Relaxed structures from a DFT study of C on O's site in Ga2O3 (R-3c)

They can include metastable forms and reference structures, such as a clean host or a free molecule. Learned potentials proposed many of the starting structures, and made any amorphous part.

A periodic cell (CGa76O113, charge +1, atomic moments summing to 0.7 μB), relaxed in r2SCAN:
190
Lattice="7.4783 10.0743 4.4812 12.4638 -1.4392 -4.4812 -4.9855 11.5135 -4.4812" pbc="T T T"
O 8.408 11.567 -7.955
O 8.195 8.466 -7.879
O 5.748 10.207 -7.847
Ga 7.509 10.112 -7.113
Ga 7.491 7.195 -6.429
Ga 5.013 11.506 -6.429
C 9.668 9.94 -6.299
Ga 10.047 11.794 -6.24
O 9.22 4.419 -5.589
O 11.494 5.74 -5.595
O 6.503 5.76 -5.595
O 9.218 6.994 -5.6
O 4.239 7.071 -5.601
O 1.747 8.77 -5.593
O 6.801 8.813 -5.599
O 4.029 10.078 -5.599
O 1.736 11.376 -5.593
O 6.825 11.351 -5.614
O 11.813 11.424 -5.576
O 4.245 13.065 -5.586
O 9.166 13.23 -5.563
O 6.491 14.399 -5.594
O 11.479 14.392 -5.6
O 9.214 15.745 -5.601
O 11.881 8.702 -5.51
Ga 10.031 8.588 -4.86
Ga 7.485 4.316 -4.767
Ga 12.474 4.324 -4.771
Ga 0.015 8.627 -4.767
Ga 4.995 8.631 -4.791
Ga 2.494 12.938 -4.771
Ga 9.975 17.294 -4.77
Ga 7.45 12.971 -4.747
Ga 12.515 12.993 -4.738
Ga 12.414 1.483 -4.219
Ga 9.974 5.742 -4.178
Ga 5 5.76 -4.184
Ga -2.527 9.936 -4.243
Ga 2.499 10.07 -4.178
Ga 4.978 14.397 -4.182
Ga 9.971 14.43 -4.157
Ga 12.461 18.709 -4.187
Ga 7.385 10.066 -4.107
Ga 12.501 10.079 -4.123
O 8.461 -0.003 -3.351
O 13.216 3.026 -3.365
O 3.265 5.623 -3.359
O 8.236 5.623 -3.355
O 13.223 5.639 -3.359
O 0.777 7.319 -3.359
O 5.761 7.344 -3.379
O 10.728 7.333 -3.374
O -1.501 8.575 -3.36
O 3.482 8.63 -3.363
O 8.475 8.665 -3.431
O 0.755 9.942 -3.357
O 10.735 9.963 -3.385
O 3.243 11.642 -3.354
O 8.275 11.609 -3.431
O 5.971 12.943 -3.361
O 10.953 12.962 -3.368
O 3.237 14.254 -3.362
O 5.743 15.961 -3.362
O 10.735 15.976 -3.352
O 15.715 15.952 -3.365
O 8.46 17.274 -3.353
O 13.435 17.272 -3.351
O 10.729 18.588 -3.354
O 10.716 1.309 -3.347
O 8.226 3.003 -3.339
O 5.964 4.32 -3.347
O 10.952 4.315 -3.348
O 13.478 8.64 -3.318
O 5.694 9.956 -3.347
O 13.239 11.655 -3.322
O 0.949 12.912 -3.338
O -1.768 14.231 -3.313
O 8.23 14.261 -3.336
O 13.237 14.267 -3.348
O -1.924 11.304 -3.011
Ga 7.497 7.203 -2.551
Ga 4.981 2.886 -2.516
Ga 9.964 2.88 -2.526
Ga 14.942 2.957 -2.543
Ga -2.492 7.162 -2.522
Ga 2.515 7.19 -2.534
Ga 12.467 7.204 -2.529
Ga 4.966 11.528 -2.507
Ga 9.988 11.517 -2.528
Ga 14.971 11.512 -2.507
Ga 2.493 15.833 -2.538
Ga 7.479 15.838 -2.526
Ga 12.469 15.832 -2.527
Ga 9.968 20.155 -2.532
Ga 0.062 11.465 -2.42
Ga 2.499 4.332 -1.958
Ga 9.984 8.648 -1.984
Ga 4.991 17.256 -1.958
Ga 4.974 -0.001 -1.919
Ga 7.468 4.309 -1.938
Ga 12.455 4.331 -1.94
Ga 0.036 8.59 -1.942
Ga 4.981 8.627 -1.937
Ga 14.96 8.64 -1.925
Ga 17.447 12.941 -1.943
Ga 2.504 12.963 -1.937
Ga 7.482 12.964 -1.931
Ga 12.474 12.951 -1.924
Ga -0.001 17.269 -1.945
Ga 9.973 17.277 -1.941
O 1.495 2.918 -1.155
O 6.478 2.858 -1.104
O -0.759 4.197 -1.122
O 4.219 4.16 -1.098
O 9.206 4.183 -1.112
O 1.745 5.889 -1.12
O 6.724 5.885 -1.124
O 11.7 5.897 -1.121
O 16.698 5.884 -1.117
O 4.024 7.179 -1.123
O 8.992 7.21 -1.146
O 13.973 7.207 -1.103
O 1.776 8.496 -1.118
O 6.734 8.51 -1.143
O 11.704 8.513 -1.121
O 16.695 8.498 -1.113
O 4.242 10.203 -1.107
O 9.22 10.203 -1.134
O 14.203 10.209 -1.089
O 1.566 11.527 -1.079
O 6.516 11.513 -1.134
O 11.487 11.512 -1.109
O 16.468 11.514 -1.105
O 4.241 12.825 -1.116
O 9.22 12.819 -1.128
O 14.202 12.823 -1.094
O 1.764 14.532 -1.112
O 6.724 14.526 -1.117
O 11.712 14.522 -1.118
O 4.013 15.827 -1.125
O 8.999 15.836 -1.119
O 1.73 17.128 -1.124
O 6.727 17.14 -1.12
O 4.203 18.815 -1.145
O 6.484 20.145 -1.085
O 4.172 1.515 -1.02
Ga 2.388 1.485 -0.312
Ga 4.997 5.738 -0.295
Ga 9.964 5.764 -0.305
Ga 2.513 10.066 -0.27
Ga 7.488 10.072 -0.298
Ga 12.464 10.069 -0.275
Ga 17.44 10.069 -0.298
Ga 4.993 14.394 -0.288
Ga 9.974 14.394 -0.297
Ga 2.456 18.688 -0.305
Ga 4.974 2.846 0.322
Ga 2.496 7.206 0.29
Ga 7.479 7.195 0.283
Ga 12.464 7.196 0.299
Ga 4.991 11.51 0.31
Ga 9.977 11.512 0.296
Ga 14.949 11.51 0.32
Ga 2.516 15.826 0.302
Ga 7.483 15.833 0.296
O 5.733 4.428 1.125
O 3.483 5.769 1.111
O 8.458 5.754 1.108
O 5.749 7.059 1.119
O 10.725 7.067 1.12
O 3.259 8.76 1.128
O 8.236 8.764 1.116
O 13.206 8.764 1.142
O 5.975 10.065 1.109
O 10.949 10.076 1.137
O 3.266 11.385 1.146
O 8.244 11.379 1.121
O 5.747 13.081 1.115
O 10.734 13.076 1.129
O 3.481 14.384 1.128
O 8.466 14.393 1.106
O 5.75 15.686 1.122
O 13.204 11.384 1.159
Ga 4.993 8.63 1.944
Ga 9.969 8.635 1.929
Ga 7.48 12.955 1.926
Ga 7.475 10.074 2.531
O 6.696 11.648 3.326
O 6.493 8.634 3.355
O 9.217 9.929 3.394

A periodic cell (CGa76O113, charge +3, atomic moments summing to 0.7 μB), relaxed in r2SCAN:
190
Lattice="7.4783 10.0743 4.4812 12.4638 -1.4392 -4.4812 -4.9855 11.5135 -4.4812" pbc="T T T"
O 5.677 10.22 -7.865
O 8.449 11.57 -7.854
O 8.698 8.948 -7.379
Ga 7.305 10.262 -7.05
C 9.679 9.618 -6.638
Ga 4.922 11.558 -6.421
Ga 10.003 11.704 -6.387
Ga 7.478 7.175 -6.322
O 9.207 4.458 -5.609
O 6.5 5.748 -5.588
O 11.486 5.761 -5.605
O 9.224 7.041 -5.578
O 4.265 7.08 -5.629
O 1.769 8.765 -5.609
O 6.803 8.847 -5.61
O 4.024 10.086 -5.603
O 1.743 11.38 -5.601
O 6.761 11.378 -5.586
O 11.707 11.381 -5.604
O 4.222 13.101 -5.581
O 9.176 13.131 -5.583
O 6.491 14.403 -5.596
O 11.467 14.37 -5.624
O 9.221 15.71 -5.601
O 11.871 8.705 -5.512
Ga 7.484 4.303 -4.757
Ga 12.472 4.335 -4.781
Ga 0.058 8.606 -4.781
Ga 4.982 8.64 -4.783
Ga 10.097 8.567 -4.766
Ga 2.482 12.946 -4.764
Ga 12.481 12.961 -4.767
Ga 9.979 17.28 -4.785
Ga 7.458 12.989 -4.742
Ga -2.409 9.947 -4.399
Ga 12.422 1.496 -4.211
Ga 9.973 5.732 -4.173
Ga 4.992 5.76 -4.182
Ga 2.509 10.079 -4.186
Ga 4.98 14.403 -4.177
Ga 9.985 14.417 -4.172
Ga 12.45 18.709 -4.211
Ga 7.375 10.068 -4.051
Ga 12.509 10.076 -4.116
O 8.446 0.008 -3.362
O 13.219 3.024 -3.364
O 5.967 4.326 -3.35
O 10.957 4.314 -3.357
O 3.26 5.635 -3.371
O 8.237 5.628 -3.358
O 13.225 5.632 -3.361
O 0.773 7.322 -3.366
O 5.767 7.35 -3.393
O -1.502 8.613 -3.38
O 3.486 8.633 -3.368
O 8.484 8.664 -3.441
O 0.77 9.941 -3.364
O 10.721 9.954 -3.414
O 8.274 11.605 -3.436
O 3.242 11.652 -3.351
O 5.975 12.95 -3.357
O 10.961 12.963 -3.372
O -1.768 14.217 -3.372
O 3.241 14.262 -3.357
O 8.243 14.256 -3.35
O 13.235 14.293 -3.36
O 5.743 15.965 -3.358
O 10.765 15.979 -3.373
O 15.715 16.074 -3.37
O 8.472 17.268 -3.364
O 10.736 18.584 -3.368
O 10.718 1.307 -3.341
O 8.228 3.009 -3.348
O 10.731 7.317 -3.35
O 13.476 8.637 -3.322
O 5.681 9.959 -3.34
O 13.228 11.665 -3.35
O 0.956 12.931 -3.339
O 13.553 17.36 -3.336
O -1.772 11.322 -3.1
Ga 14.943 2.926 -2.551
Ga 4.981 2.894 -2.535
Ga 9.966 2.894 -2.528
Ga -2.479 7.195 -2.531
Ga 2.515 7.199 -2.539
Ga 7.492 7.198 -2.544
Ga 12.479 7.195 -2.522
Ga 4.963 11.541 -2.501
Ga 9.985 11.524 -2.537
Ga 14.966 11.522 -2.521
Ga 2.482 15.826 -2.549
Ga 7.487 15.837 -2.536
Ga 12.492 15.856 -2.534
Ga 9.966 20.147 -2.547
Ga 0.126 11.474 -2.417
Ga 5.001 0.005 -1.96
Ga 2.495 4.349 -1.976
Ga 0.049 8.595 -1.951
Ga 9.983 8.643 -1.95
Ga -0.031 17.253 -1.981
Ga 4.991 17.255 -1.964
Ga 9.987 17.268 -1.958
Ga 7.467 4.311 -1.936
Ga 12.461 4.33 -1.941
Ga 4.978 8.633 -1.933
Ga 14.965 8.642 -1.931
Ga 2.518 12.979 -1.933
Ga 7.474 12.974 -1.927
Ga 12.468 12.969 -1.935
Ga 17.447 12.966 -1.943
O 6.527 20.114 -1.164
O 4.191 1.509 -1.056
O 1.479 2.934 -1.149
O 6.476 2.86 -1.112
O -0.764 4.206 -1.122
O 4.212 4.161 -1.117
O 9.206 4.191 -1.115
O 1.74 5.898 -1.129
O 6.722 5.889 -1.126
O 11.708 5.895 -1.117
O 16.724 5.882 -1.117
O 4.023 7.184 -1.127
O 8.989 7.209 -1.137
O 13.984 7.201 -1.112
O 1.778 8.507 -1.122
O 6.736 8.517 -1.146
O 11.708 8.514 -1.125
O 16.712 8.499 -1.128
O 4.245 10.211 -1.101
O 9.216 10.204 -1.141
O 14.207 10.215 -1.109
O 1.561 11.544 -1.072
O 6.514 11.518 -1.128
O 11.484 11.514 -1.136
O 16.466 11.535 -1.114
O 4.246 12.837 -1.11
O 9.216 12.822 -1.137
O 14.197 12.827 -1.109
O 1.742 14.524 -1.114
O 6.72 14.536 -1.12
O 11.713 14.536 -1.123
O 9 15.84 -1.131
O 3.992 15.851 -1.106
O 1.689 17.084 -1.138
O 6.723 17.147 -1.127
O 4.167 18.839 -1.122
Ga 2.414 1.52 -0.392
Ga 2.413 18.603 -0.388
Ga 4.989 5.738 -0.315
Ga 9.968 5.759 -0.308
Ga 2.517 10.07 -0.27
Ga 7.485 10.08 -0.298
Ga 12.47 10.077 -0.304
Ga 17.428 10.096 -0.318
Ga 4.99 14.407 -0.287
Ga 9.975 14.401 -0.311
Ga 4.983 2.854 0.297
Ga 2.493 7.204 0.284
Ga 7.473 7.192 0.276
Ga 12.474 7.191 0.296
Ga 4.99 11.517 0.314
Ga 9.975 11.528 0.278
Ga 14.94 11.521 0.306
Ga 2.508 15.831 0.311
Ga 7.481 15.832 0.29
O 5.727 4.434 1.106
O 3.476 5.76 1.104
O 8.454 5.762 1.125
O 5.752 7.068 1.128
O 10.721 7.061 1.114
O 3.255 8.759 1.125
O 8.233 8.767 1.115
O 13.214 8.769 1.116
O 5.981 10.069 1.129
O 10.952 10.091 1.111
O 3.263 11.391 1.143
O 8.247 11.386 1.13
O 13.201 11.392 1.135
O 5.741 13.089 1.122
O 10.728 13.083 1.12
O 3.478 14.408 1.131
O 8.465 14.397 1.098
O 5.743 15.707 1.118
Ga 9.979 8.648 1.844
Ga 4.984 8.635 1.929
Ga 7.472 12.971 1.923
Ga 7.482 10.085 2.522
O 6.562 8.65 3.425
O 9.234 9.94 3.402
O 6.723 11.647 3.368

A periodic cell (CGa32O47, charge +3, net moment 1 μB), relaxed in HSE06:
80
Lattice="-4.9855 -8.6352 0 -9.971 0 0 -4.9855 -2.8784 -8.9624" pbc="T T T"
Ga -12.387 -4.443 -8.872
Ga -10.025 -8.586 -8.686
Ga -7.488 -4.314 -8.703
Ga -14.959 -8.667 -8.639
O -9.001 -10.003 -7.866
O -16.72 -8.778 -7.852
O -9.181 -7.05 -7.86
O -11.471 -5.785 -7.868
O -9.197 -4.45 -7.851
O -6.789 -2.73 -7.874
O -14.014 -10.097 -7.816
O -11.736 -8.765 -7.829
O -14.228 -6.981 -7.842
O -6.402 -5.676 -7.829
O -11.756 -3.071 -7.573
O -13.741 -3.987 -7.376
Ga -5.161 -2.684 -7.061
Ga -12.47 -7.179 -7.026
Ga -7.452 -7.121 -7.034
Ga -9.862 -2.93 -6.901
C -12.767 -3.327 -6.648
Ga -12.51 -10.016 -6.419
Ga -17.416 -9.862 -6.4
Ga -9.941 -5.803 -6.433
Ga -14.974 -5.79 -6.308
O -15.725 -10.211 -5.607
O -10.686 -10.223 -5.593
O -13.246 -8.499 -5.591
O -8.267 -8.456 -5.57
O -15.955 -7.224 -5.598
O -10.955 -7.207 -5.612
O -13.223 -5.924 -5.589
O -8.193 -5.886 -5.616
O -5.68 -4.123 -5.61
O -8.414 -2.851 -5.561
O -10.57 -4.258 -5.514
Ga -14.969 -8.654 -4.751
Ga -9.99 -8.614 -4.759
Ga -12.35 -4.392 -4.794
Ga -7.481 -4.33 -4.779
Ga -12.486 -7.213 -4.19
Ga -7.488 -7.193 -4.155
Ga -9.952 -2.9 -4.125
Ga -5.108 -2.896 -4.059
O -4.001 -4.294 -3.457
O -11.484 -8.639 -3.37
O -6.51 -8.644 -3.355
O -11.722 -5.649 -3.362
O -6.723 -5.614 -3.377
O -11.725 -3.009 -3.408
O -4.221 -1.358 -3.438
O -14.209 -7.338 -3.342
O -9.23 -7.334 -3.333
O -8.986 -4.329 -3.306
O -6.796 -3.007 -3.327
O -9.239 -1.31 -3.345
Ga -5 -5.759 -2.564
Ga -7.509 -1.402 -2.609
Ga -2.515 -1.438 -2.566
Ga -9.989 -5.772 -2.54
Ga -12.498 -4.309 -2.009
Ga -14.981 -8.63 -1.928
Ga -9.983 -8.622 -1.93
Ga -7.51 -4.338 -1.926
O -13.501 -5.705 -1.177
O -5.947 -1.473 -1.166
O -13.212 -8.771 -1.083
O -8.244 -8.782 -1.149
O -5.763 -7.064 -1.115
O -8.502 -5.766 -1.09
O -10.795 -4.529 -1.137
O -5.759 -4.435 -1.142
O -8.315 -2.751 -1.087
O -3.228 -2.751 -1.146
O -10.913 -1.449 -1.071
O -10.784 -7.127 -1.048
Ga -12.565 -7.108 -0.407
Ga -10.072 -3.01 -0.391
Ga -7.502 -7.203 -0.322
Ga -4.943 -2.896 -0.301

A periodic cell (CGa32O47, charge +1, net moment 1 μB), relaxed in HSE06:
80
Lattice="-4.9855 -8.6352 0 -9.971 0 0 -4.9855 -2.8784 -8.9624" pbc="T T T"
Ga -10.042 -8.587 -8.709
Ga -12.514 -4.456 -8.705
Ga -7.501 -4.309 -8.69
Ga -14.98 -8.677 -8.64
O -9.064 -10.018 -7.99
O -9.213 -7.054 -7.853
O -6.518 -5.739 -7.859
O -14.253 -4.489 -7.876
O -6.731 -2.744 -7.863
O -14.014 -10.124 -7.834
O -16.738 -8.793 -7.799
O -11.74 -8.78 -7.847
O -14.232 -7.099 -7.844
O -11.487 -5.821 -7.84
O -9.222 -4.442 -7.848
O -11.895 -3.094 -7.492
Ga -4.969 -2.837 -7.135
Ga -12.488 -7.226 -7.01
Ga -7.481 -7.12 -7.031
Ga -9.903 -2.923 -6.903
Ga -12.418 -10.085 -6.433
Ga -9.953 -5.799 -6.421
Ga -14.941 -5.75 -6.427
C -12.755 -3.002 -6.318
Ga -17.355 -9.782 -6.243
O -15.597 -10.163 -5.58
O -10.614 -10.242 -5.624
O -13.168 -8.539 -5.587
O -15.922 -7.189 -5.608
O -10.933 -7.218 -5.587
O -13.213 -5.96 -5.61
O -8.199 -5.861 -5.605
O -5.668 -4.142 -5.607
O -8.387 -2.861 -5.574
O -8.272 -8.366 -5.55
O -10.554 -4.244 -5.518
Ga -12.409 -4.357 -4.88
Ga -14.898 -8.596 -4.756
Ga -7.458 -4.316 -4.79
Ga -9.986 -8.634 -4.737
Ga -12.443 -7.194 -4.186
Ga -7.481 -7.162 -4.151
Ga -9.945 -2.871 -4.121
Ga -5.09 -2.882 -4.115
O -4 -4.279 -3.455
O -6.507 -8.625 -3.382
O -14.18 -7.32 -3.357
O -11.708 -5.617 -3.378
O -6.711 -5.593 -3.379
O -11.707 -2.986 -3.388
O -4.208 -1.345 -3.432
O -11.473 -8.642 -3.339
O -9.232 -7.314 -3.307
O -8.974 -4.314 -3.319
O -6.762 -2.986 -3.333
O -9.211 -1.293 -3.321
Ga -4.976 -5.738 -2.575
Ga -2.498 -1.426 -2.551
Ga -9.989 -5.735 -2.531
Ga -7.497 -1.417 -2.515
Ga -12.472 -4.279 -2.011
Ga -14.979 -8.628 -1.932
Ga -10.007 -8.605 -1.898
Ga -7.51 -4.335 -1.932
O -5.791 -7.053 -1.176
O -13.479 -5.693 -1.196
O -13.232 -8.77 -1.083
O -8.264 -8.772 -1.137
O -8.497 -5.778 -1.109
O -10.767 -4.472 -1.123
O -5.763 -4.431 -1.138
O -8.273 -2.772 -1.117
O -3.272 -2.742 -1.15
O -10.978 -1.439 -1.132
O -5.986 -1.433 -1.092
O -10.815 -7.106 -1.02
Ga -7.503 -7.208 -0.311
Ga -12.601 -7.123 -0.336
Ga -10.027 -2.909 -0.307
Ga -4.984 -2.873 -0.292

A periodic cell (CGa32O47, net moment 2 μB), relaxed in HSE06:
80
Lattice="-4.9855 -8.6352 0 -9.971 0 0 -4.9855 -2.8784 -8.9624" pbc="T T T"
Ga -14.957 -8.633 -8.667
Ga -9.984 -8.606 -8.681
Ga -12.459 -4.313 -8.667
Ga -7.485 -4.315 -8.672
O -9.013 -10.039 -7.913
O -11.691 -2.74 -7.882
O -6.734 -2.741 -7.852
O -13.98 -10.073 -7.848
O -11.711 -8.761 -7.844
O -16.695 -8.737 -7.85
O -14.201 -7.062 -7.845
O -9.215 -7.048 -7.845
O -11.488 -5.75 -7.833
O -6.493 -5.74 -7.84
O -14.19 -4.428 -7.829
O -9.215 -4.435 -7.845
Ga -5.002 -2.83 -7.078
Ga -12.465 -7.199 -7.015
Ga -7.477 -7.164 -7.019
Ga -9.979 -2.877 -7.014
Ga -17.438 -9.994 -6.475
Ga -12.468 -10.079 -6.428
Ga -9.967 -5.76 -6.424
Ga -14.947 -5.748 -6.422
O -15.694 -10.194 -5.615
O -10.712 -10.214 -5.607
O -13.216 -8.527 -5.599
O -8.242 -8.456 -5.612
O -15.93 -7.188 -5.602
O -10.945 -7.205 -5.602
O -13.224 -5.945 -5.593
O -8.227 -5.87 -5.605
O -10.704 -4.204 -5.588
O -5.726 -4.181 -5.593
C -13.338 -2.888 -5.607
O -8.45 -2.879 -5.602
Ga -14.955 -8.635 -4.781
Ga -9.962 -8.643 -4.782
Ga -7.483 -4.314 -4.774
Ga -12.448 -4.401 -4.736
Ga -12.464 -7.228 -4.185
Ga -7.479 -7.192 -4.189
Ga -9.978 -2.881 -4.188
Ga -5.007 -2.924 -4.124
O -11.479 -8.651 -3.363
O -6.504 -8.641 -3.37
O -14.2 -7.34 -3.358
O -9.214 -7.326 -3.359
O -11.712 -5.651 -3.356
O -6.728 -5.627 -3.359
O -8.992 -4.319 -3.355
O -9.218 -1.318 -3.36
O -4.221 -1.326 -3.375
O -4.029 -4.347 -3.292
O -11.685 -3.013 -3.319
O -6.736 -3.01 -3.35
Ga -9.972 -5.758 -2.536
Ga -4.998 -5.782 -2.525
Ga -7.488 -1.44 -2.531
Ga -2.488 -1.444 -2.537
Ga -14.962 -8.642 -1.951
Ga -9.974 -8.634 -1.946
Ga -12.473 -4.315 -1.928
Ga -7.487 -4.321 -1.937
O -13.225 -8.771 -1.13
O -8.238 -8.765 -1.129
O -10.734 -7.067 -1.128
O -5.76 -7.072 -1.138
O -13.444 -5.755 -1.124
O -8.464 -5.758 -1.12
O -10.732 -4.451 -1.115
O -5.758 -4.443 -1.102
O -8.24 -2.752 -1.113
O -3.254 -2.744 -1.111
O -10.949 -1.433 -1.11
O -5.964 -1.444 -1.131
Ga -12.475 -7.195 -0.319
Ga -7.487 -7.194 -0.303
Ga -9.975 -2.881 -0.296
Ga -4.989 -2.869 -0.291

A periodic cell (CGa32O47, charge -1, net moment 1 μB), relaxed in HSE06:
80
Lattice="-4.9855 -8.6352 0 -9.971 0 0 -4.9855 -2.8784 -8.9624" pbc="T T T"
Ga -14.96 -8.64 -8.67
Ga -9.98 -8.615 -8.679
Ga -12.468 -4.315 -8.665
Ga -7.461 -4.312 -8.662
O -13.972 -10.078 -7.852
O -9.012 -10.036 -7.926
O -11.72 -8.746 -7.861
O -6.5 -5.769 -7.854
O -9.198 -4.443 -7.853
O -11.665 -2.757 -7.903
O -16.682 -8.769 -7.823
O -14.205 -7.071 -7.848
O -9.212 -7.053 -7.847
O -11.482 -5.749 -7.839
O -14.202 -4.448 -7.839
O -6.712 -2.739 -7.846
Ga -12.47 -7.191 -7.017
Ga -7.477 -7.198 -7.014
Ga -9.967 -2.89 -7.017
Ga -4.97 -2.812 -6.987
Ga -17.42 -10.07 -6.405
Ga -12.487 -10.068 -6.434
Ga -9.962 -5.769 -6.431
Ga -14.96 -5.744 -6.422
O -15.648 -10.192 -5.606
O -10.804 -10.154 -5.597
O -13.226 -8.504 -5.607
O -8.239 -8.468 -5.603
O -15.933 -7.196 -5.599
O -10.947 -7.199 -5.606
O -13.222 -5.928 -5.604
O -8.241 -5.895 -5.6
O -10.666 -4.205 -5.599
O -5.822 -4.245 -5.608
C -13.429 -2.879 -5.605
O -8.454 -2.88 -5.602
Ga -9.975 -8.651 -4.783
Ga -14.946 -8.624 -4.776
Ga -12.436 -4.324 -4.799
Ga -7.503 -4.328 -4.773
Ga -12.46 -7.195 -4.191
Ga -7.483 -7.202 -4.187
Ga -9.966 -2.868 -4.188
Ga -4.972 -2.948 -4.219
O -11.486 -8.624 -3.352
O -6.497 -8.646 -3.368
O -14.194 -7.337 -3.359
O -9.217 -7.32 -3.356
O -11.698 -5.621 -3.381
O -8.986 -4.315 -3.355
O -6.711 -3.017 -3.359
O -9.201 -1.312 -3.352
O -4.232 -1.308 -3.367
O -6.735 -5.644 -3.344
O -4.026 -4.358 -3.281
O -11.661 -2.999 -3.302
Ga -9.973 -5.755 -2.534
Ga -4.994 -5.78 -2.527
Ga -7.461 -1.446 -2.543
Ga -2.498 -1.444 -2.539
Ga -12.475 -4.318 -1.956
Ga -14.949 -8.647 -1.943
Ga -9.969 -8.632 -1.95
Ga -7.472 -4.323 -1.946
O -13.215 -8.777 -1.127
O -8.231 -8.761 -1.124
O -10.733 -7.065 -1.128
O -5.754 -7.073 -1.148
O -13.431 -5.758 -1.122
O -8.46 -5.758 -1.121
O -10.73 -4.456 -1.115
O -5.75 -4.446 -1.096
O -8.232 -2.759 -1.119
O -3.245 -2.744 -1.118
O -10.945 -1.434 -1.107
O -5.958 -1.447 -1.136
Ga -12.476 -7.198 -0.288
Ga -7.473 -7.194 -0.299
Ga -9.969 -2.884 -0.295
Ga -4.977 -2.868 -0.301

A periodic cell (CGa32O47, charge +3, net moment 1 μB), relaxed in DD-RSH-CAM:
80
Lattice="-4.9855 -8.6352 0 -9.971 0 0 -4.9855 -2.8784 -8.9624" pbc="T T T"
Ga -12.385 -4.44 -8.867
Ga -10.027 -8.584 -8.693
Ga -7.487 -4.311 -8.708
Ga -14.958 -8.67 -8.65
O -8.999 -9.996 -7.868
O -16.719 -8.769 -7.857
O -9.183 -7.048 -7.859
O -11.47 -5.785 -7.867
O -6.785 -2.727 -7.874
O -14.015 -10.098 -7.817
O -11.737 -8.765 -7.828
O -14.226 -6.983 -7.843
O -6.401 -5.676 -7.832
O -9.194 -4.45 -7.85
O -11.762 -3.067 -7.57
O -13.741 -3.979 -7.382
Ga -5.159 -2.678 -7.057
Ga -12.468 -7.179 -7.019
Ga -7.456 -7.113 -7.027
Ga -9.864 -2.933 -6.898
C -12.769 -3.33 -6.653
Ga -12.514 -10.018 -6.426
Ga -17.401 -9.844 -6.416
Ga -9.941 -5.802 -6.437
Ga -14.972 -5.792 -6.312
O -15.72 -10.206 -5.611
O -10.688 -10.223 -5.595
O -13.245 -8.501 -5.591
O -8.263 -8.454 -5.572
O -15.955 -7.223 -5.598
O -10.953 -7.207 -5.609
O -13.221 -5.928 -5.586
O -8.195 -5.885 -5.613
O -5.681 -4.125 -5.608
O -8.418 -2.853 -5.565
O -10.572 -4.257 -5.517
Ga -9.987 -8.616 -4.754
Ga -12.341 -4.408 -4.779
Ga -7.484 -4.33 -4.772
Ga -14.967 -8.652 -4.744
Ga -12.487 -7.22 -4.194
Ga -7.488 -7.194 -4.161
Ga -9.953 -2.899 -4.133
Ga -5.113 -2.897 -4.058
O -4.001 -4.294 -3.452
O -11.484 -8.644 -3.37
O -6.51 -8.647 -3.356
O -11.723 -5.653 -3.36
O -6.725 -5.614 -3.377
O -11.722 -3.015 -3.405
O -4.226 -1.359 -3.432
O -14.211 -7.338 -3.341
O -9.231 -7.336 -3.334
O -8.988 -4.328 -3.307
O -6.798 -3.008 -3.327
O -9.237 -1.311 -3.346
Ga -5.002 -5.761 -2.556
Ga -7.51 -1.403 -2.599
Ga -2.517 -1.441 -2.562
Ga -9.988 -5.773 -2.537
Ga -12.499 -4.309 -2.01
Ga -14.982 -8.633 -1.936
Ga -9.984 -8.624 -1.934
Ga -7.511 -4.336 -1.931
O -13.504 -5.703 -1.179
O -5.95 -1.471 -1.159
O -13.211 -8.77 -1.085
O -8.244 -8.782 -1.148
O -10.785 -7.125 -1.053
O -5.762 -7.066 -1.115
O -8.502 -5.769 -1.093
O -10.792 -4.528 -1.141
O -5.761 -4.435 -1.14
O -8.311 -2.75 -1.08
O -3.228 -2.751 -1.144
O -10.917 -1.453 -1.075
Ga -12.567 -7.103 -0.411
Ga -10.072 -3.013 -0.39
Ga -7.501 -7.203 -0.317
Ga -4.943 -2.895 -0.294

A periodic cell (CGa32O47, charge +1, net moment 1 μB), relaxed in DD-RSH-CAM:
80
Lattice="-4.9855 -8.6352 0 -9.971 0 0 -4.9855 -2.8784 -8.9624" pbc="T T T"
Ga -10.043 -8.587 -8.715
Ga -12.516 -4.453 -8.703
Ga -7.503 -4.309 -8.696
Ga -14.98 -8.674 -8.648
O -9.065 -10.018 -7.999
O -9.215 -7.052 -7.853
O -6.516 -5.736 -7.859
O -14.256 -4.487 -7.877
O -6.737 -2.741 -7.865
O -14.015 -10.121 -7.834
O -16.74 -8.785 -7.807
O -11.741 -8.78 -7.847
O -14.232 -7.097 -7.844
O -11.488 -5.82 -7.839
O -9.219 -4.444 -7.847
O -11.887 -3.095 -7.49
Ga -4.98 -2.834 -7.138
Ga -12.487 -7.227 -7.004
Ga -7.483 -7.113 -7.026
Ga -9.897 -2.926 -6.897
Ga -12.423 -10.084 -6.438
Ga -9.951 -5.798 -6.426
Ga -14.938 -5.749 -6.432
Ga -17.344 -9.775 -6.263
C -12.744 -3.009 -6.315
O -15.594 -10.162 -5.581
O -10.619 -10.242 -5.623
O -13.17 -8.539 -5.588
O -8.265 -8.368 -5.552
O -15.922 -7.189 -5.61
O -10.932 -7.219 -5.585
O -13.209 -5.965 -5.608
O -8.2 -5.862 -5.603
O -5.67 -4.142 -5.606
O -8.387 -2.863 -5.574
O -10.547 -4.246 -5.519
Ga -12.394 -4.373 -4.864
Ga -14.898 -8.597 -4.751
Ga -7.46 -4.317 -4.783
Ga -9.982 -8.635 -4.734
Ga -12.445 -7.201 -4.191
Ga -7.48 -7.163 -4.159
Ga -9.944 -2.871 -4.127
Ga -5.094 -2.883 -4.115
O -4.002 -4.281 -3.451
O -6.507 -8.626 -3.382
O -14.183 -7.322 -3.358
O -11.709 -5.623 -3.375
O -6.714 -5.594 -3.377
O -11.702 -2.99 -3.381
O -4.212 -1.345 -3.427
O -11.472 -8.645 -3.34
O -9.233 -7.314 -3.309
O -8.974 -4.313 -3.318
O -6.764 -2.988 -3.332
O -9.21 -1.293 -3.321
Ga -4.979 -5.739 -2.57
Ga -9.986 -5.734 -2.527
Ga -7.497 -1.418 -2.508
Ga -2.499 -1.429 -2.546
Ga -12.473 -4.278 -2.012
Ga -14.981 -8.629 -1.94
Ga -10.008 -8.606 -1.903
Ga -7.511 -4.332 -1.936
O -5.791 -7.055 -1.174
O -13.484 -5.69 -1.199
O -13.233 -8.769 -1.084
O -8.265 -8.771 -1.136
O -8.498 -5.777 -1.11
O -10.764 -4.469 -1.125
O -5.765 -4.431 -1.136
O -8.27 -2.769 -1.112
O -3.273 -2.741 -1.148
O -10.98 -1.437 -1.132
O -5.989 -1.433 -1.09
O -10.815 -7.102 -1.025
Ga -7.505 -7.207 -0.307
Ga -12.604 -7.117 -0.343
Ga -10.026 -2.906 -0.301
Ga -4.985 -2.872 -0.285
